Relaxed structures: CaSnS2

In CaSnS2, every Ca atom was replaced by Sr, Cd or Pb. Each began in the structure of CaSnS2, and the atoms and the lattice relaxed within its symmetry.

CaSnS2 (P4/mmm), relaxed in optB88-vdW (VASP):
{"group": "P4/mmm", "cell": {"a": 4.076, "c": 5.77}, "sites": [["Ca", "1a", 0, 0, 0], ["S", "1b", 0, 0, 0.5], ["S", "1c", 0.5, 0.5, 0], ["Sn", "1d", 0.5, 0.5, 0.5]]}

CaSnS2 (P4/mmm), relaxed in HSEsol (VASP):
{"group": "P4/mmm", "cell": {"a": 4.033, "c": 5.704}, "sites": [["Ca", "1a", 0, 0, 0], ["S", "1b", 0, 0, 0.5], ["S", "1c", 0.5, 0.5, 0], ["Sn", "1d", 0.5, 0.5, 0.5]]}

SrSnS2 (P4/mmm), unstable to distortion according to a learned potential, relaxed in PBEsol (GPAW):
{"group": "P4/mmm", "cell": {"a": 4.148, "c": 5.863}, "sites": [["S", "1b", 0, 0, 0.5], ["S", "1c", 0.5, 0.5, 0], ["Sn", "1d", 0.5, 0.5, 0.5], ["Sr", "1a", 0, 0, 0]]}

SrSnS2 (P4/mmm), unstable to distortion according to a learned potential, relaxed in optB88-vdW (VASP):
{"group": "P4/mmm", "cell": {"a": 4.201, "c": 5.938}, "sites": [["S", "1b", 0, 0, 0.5], ["S", "1c", 0.5, 0.5, 0], ["Sn", "1d", 0.5, 0.5, 0.5], ["Sr", "1a", 0, 0, 0]]}

SrSnS2 (P4/mmm), unstable to distortion according to a learned potential, relaxed in SCAN (VASP):
{"group": "P4/mmm", "cell": {"a": 4.192, "c": 5.923}, "sites": [["S", "1b", 0, 0, 0.5], ["S", "1c", 0.5, 0.5, 0], ["Sn", "1d", 0.5, 0.5, 0.5], ["Sr", "1a", 0, 0, 0]]}

SrSnS2 (P4/mmm), unstable to distortion according to a learned potential, relaxed in HSE06 (our DFT code):
{"group": "P4/mmm", "cell": {"a": 4.193, "c": 5.926}, "sites": [["S", "1b", 0, 0, 0.5], ["S", "1c", 0.5, 0.5, 0], ["Sn", "1d", 0.5, 0.5, 0.5], ["Sr", "1a", 0, 0, 0]]}

SrSnS2 (P4/mmm), unstable to distortion according to a learned potential, relaxed in HSEsol (VASP):
{"group": "P4/mmm", "cell": {"a": 4.151, "c": 5.864}, "sites": [["S", "1b", 0, 0, 0.5], ["S", "1c", 0.5, 0.5, 0], ["Sn", "1d", 0.5, 0.5, 0.5], ["Sr", "1a", 0, 0, 0]]}

CdSnS2 (P4/mmm), relaxed in optB88-vdW (VASP):
{"group": "P4/mmm", "cell": {"a": 4.008, "c": 5.653}, "sites": [["Cd", "1a", 0, 0, 0], ["S", "1b", 0, 0, 0.5], ["S", "1c", 0.5, 0.5, 0], ["Sn", "1d", 0.5, 0.5, 0.5]]}

CdSnS2 (P4/mmm), relaxed in SCAN (VASP):
{"group": "P4/mmm", "cell": {"a": 3.974, "c": 5.606}, "sites": [["Cd", "1a", 0, 0, 0], ["S", "1b", 0, 0, 0.5], ["S", "1c", 0.5, 0.5, 0], ["Sn", "1d", 0.5, 0.5, 0.5]]}

PbSnS2 (P4/mmm), unstable to distortion according to a learned potential, relaxed in optB88-vdW (VASP):
{"group": "P4/mmm", "cell": {"a": 4.184, "c": 5.918}, "sites": [["Pb", "1a", 0, 0, 0], ["S", "1b", 0, 0, 0.5], ["S", "1c", 0.5, 0.5, 0], ["Sn", "1d", 0.5, 0.5, 0.5]]}

PbSnS2 (P4/mmm), unstable to distortion according to a learned potential, relaxed in HSE06 (our DFT code):
{"group": "P4/mmm", "cell": {"a": 4.168, "c": 5.896}, "sites": [["Pb", "1a", 0, 0, 0], ["S", "1b", 0, 0, 0.5], ["S", "1c", 0.5, 0.5, 0], ["Sn", "1d", 0.5, 0.5, 0.5]]}

PbSnS2 (P4/mmm), unstable to distortion according to a learned potential, relaxed in HSEsol (VASP):
{"group": "P4/mmm", "cell": {"a": 4.119, "c": 5.824}, "sites": [["Pb", "1a", 0, 0, 0], ["S", "1b", 0, 0, 0.5], ["S", "1c", 0.5, 0.5, 0], ["Sn", "1d", 0.5, 0.5, 0.5]]}

SrSnS2 (P4/mmm), held on the lattice of CaSnS2, relaxed in r2SCAN (our DFT code):
{"group": "P4/mmm", "cell": {"a": 4.073, "c": 5.754}, "sites": [["S", "1b", 0, 0, 0.5], ["S", "1c", 0.5, 0.5, 0], ["Sn", "1d", 0.5, 0.5, 0.5], ["Sr", "1a", 0, 0, 0]]}

SrSnS2 (P4/mmm), held on the lattice of CaSnS2, relaxed in PBEsol (GPAW):
{"group": "P4/mmm", "cell": {"a": 4.028, "c": 5.692}, "sites": [["S", "1b", 0, 0, 0.5], ["S", "1c", 0.5, 0.5, 0], ["Sn", "1d", 0.5, 0.5, 0.5], ["Sr", "1a", 0, 0, 0]]}

SrSnS2 (P4/mmm), held on the lattice of CaSnS2, relaxed in optB88-vdW (VASP):
{"group": "P4/mmm", "cell": {"a": 4.076, "c": 5.76}, "sites": [["S", "1b", 0, 0, 0.5], ["S", "1c", 0.5, 0.5, 0], ["Sn", "1d", 0.5, 0.5, 0.5], ["Sr", "1a", 0, 0, 0]]}

SrSnS2 (P4/mmm), held on the lattice of CaSnS2, relaxed in SCAN (VASP):
{"group": "P4/mmm", "cell": {"a": 4.068, "c": 5.741}, "sites": [["S", "1b", 0, 0, 0.5], ["S", "1c", 0.5, 0.5, 0], ["Sn", "1d", 0.5, 0.5, 0.5], ["Sr", "1a", 0, 0, 0]]}

SrSnS2 (P4/mmm), held on the lattice of CaSnS2, relaxed in HSE06 (our DFT code):
{"group": "P4/mmm", "cell": {"a": 4.074, "c": 5.755}, "sites": [["S", "1b", 0, 0, 0.5], ["S", "1c", 0.5, 0.5, 0], ["Sn", "1d", 0.5, 0.5, 0.5], ["Sr", "1a", 0, 0, 0]]}

SrSnS2 (P4/mmm), held on the lattice of CaSnS2, relaxed in HSEsol (VASP):
{"group": "P4/mmm", "cell": {"a": 4.033, "c": 5.704}, "sites": [["S", "1b", 0, 0, 0.5], ["S", "1c", 0.5, 0.5, 0], ["Sn", "1d", 0.5, 0.5, 0.5], ["Sr", "1a", 0, 0, 0]]}
